Computed properties of Ti4AuZn3 (P4/mmm)

Ti4AuZn3 was built from Ti4AuIn3 (P4/mmm) by replacing In by Zn.

How was it computed?
r2SCAN: meta-GGA DFT (our DFT code), gave the structure
HSE06: hybrid DFT (our DFT code), at the r2SCAN geometry
PBEsol: plane-wave DFT (our DFT code), relaxed for itself
HISS+SOC: hybrid DFT (our DFT code), at the r2SCAN geometry

Computing times, on virtual CPUs of a shared AMD EPYC server
Method | k-points | One run
r2SCAN (our DFT code) | 13×13×2 | 40 s on 1 CPU
r2SCAN (GPAW) | 13×13×2 | not given
PBEsol (our DFT code) | 13×13×2 | 38 s on 1 CPU
SCAN+rVV10 (VASP) | 13×13×2 | not given
r2SCAN+SOC (our DFT code) | 13×13×2 | 64 s on 2 CPUs
HSE06 (our DFT code) | 11×11×2 | 57 s on 4 CPUs
HISS+SOC (our DFT code) | 11×11×2 | 2.4 min on 16 CPUs
One run is the wall time to compute the 8-atom cell from scratch, at fixed geometry with those k-points, plus any analysis of its bands, orbitals and charges, which differs between methods.

HSE06 tends to make a metal's bands too wide and its moments too large, so a GGA is often nearer to measurement. HISS+SOC tends to make a metal's bands too wide and its moments too large, so a GGA is often nearer to measurement. HISS is a doubly range-separated hybrid on PBE, with exact exchange only at middle range. The density of states is a broadened average over interpolated bands, and can be 20% or more from the value at the Fermi level itself.

Where are the atoms?
The crystal is tetragonal, P4/mmm (No. 123), with a = 2.877 Å, c = 15.077 Å. Its sites are Ti 2g (0, 0, 0.1335), 2g (0, 0, 0.3781); Zn 1d (1/2, 1/2, 1/2), 2h (1/2, 1/2, 0.2548); Au 1c (1/2, 1/2, 0).

What does the calculation predict?
Property | Method and value
Formation energy (eV/atom) | r2SCAN gives −0.256, PBEsol gives −0.256
Volume per atom (Å³) | r2SCAN gives 15.60, PBEsol gives 15.24
Bulk modulus (GPa) | PBEsol gives 130
Density of states at E_F (states/eV per atom) | r2SCAN gives 1.08, HSE06 gives 0.74, PBEsol gives 1.16, HISS+SOC gives 0.60
Highest phonon at Γ (cm⁻¹) | PBEsol gives 248

It has no band gap in r2SCAN, and the states at the Fermi level are mainly Ti d. It has none in HSE06 or HISS+SOC either.

What is known of its stability?
At 0 K, the machine-learned potential SevenNet-l3i5 finds no imaginary vibration in a supercell of 32 atoms.